Monoclinic Pd4InGaAl4 from first principles

This crystal was modelled from Pd2GaAl2 (P-3m1) by replacing 50% of the Ga by In in an ordered pattern.

How was it computed?
r2SCAN: meta-GGA DFT, gave the structure
HSE06: hybrid DFT, relaxed for itself
PBEsol: plane-wave DFT, relaxed for itself

Computing times, on virtual CPUs of a shared AMD EPYC server
Method | k-points | One run
r2SCAN | 8×8×8 | 3.1 min on 1 CPU
PBEsol | 8×8×8 | 2.1 min on 1 CPU
r2SCAN+rVV10 | 8×8×8 | 1.7 min on 1 CPU
HSE06 | 8×8×8 | 63 s on 12 CPUs
HSE12s | 8×8×8 | 77 s on 12 CPUs
One run is the wall time to compute the 10-atom cell from scratch, at fixed geometry with those k-points, plus any analysis of its bands, orbitals and charges, which differs between methods.

HSE06 tends to make a metal's bands too wide and its moments too large, so a GGA is often nearer to measurement. The density of states is a broadened average over interpolated bands, and can be 20% or more from the value at the Fermi level itself.

Where are the atoms?
The crystal is monoclinic (C2/m). Its primitive cell in fractional coordinates:
a, b, c = 4.303, 6.745, 6.752 Å; α, β, γ = 67.49°, 108.58°, 108.6°
Al 0.1783 0.5167 0.84
Al 0.676 0.0038 0.3483
Al 0.8217 0.4833 0.16
Al 0.324 0.9962 0.6517
In 0 0 0
Ga 0.5 0.5 0.5
Pd 0.4183 0.738 0.0985
Pd 0.9171 0.2594 0.5748
Pd 0.5817 0.262 0.9015
Pd 0.0829 0.7406 0.4252

What does the calculation predict?
Property | r2SCAN | HSE06 | PBEsol
Formation energy (eV/atom) | −0.676 | −0.789 | −0.657
Volume per atom (Å³) | 16.72 | 16.74 | 16.55
Bulk modulus (GPa) | n/a | n/a | 134
Density of states within 0.4 eV of E_F (states/eV per atom) | 0.24 | 0.22 | 0.26
Shear modulus (GPa) | n/a | n/a | 59
Debye temperature from elasticity (K) | n/a | n/a | 372

It has no band gap in r2SCAN. It has none in HSE06 or HSE12s either.

What is known of its stability?
At 0 K, r2SCAN finds no imaginary vibration at the zone centre. Its r2SCAN energy of mixing from Pd2GaAl2 and Pd2InAl2 in the P-3m1 structure is +4 meV/atom.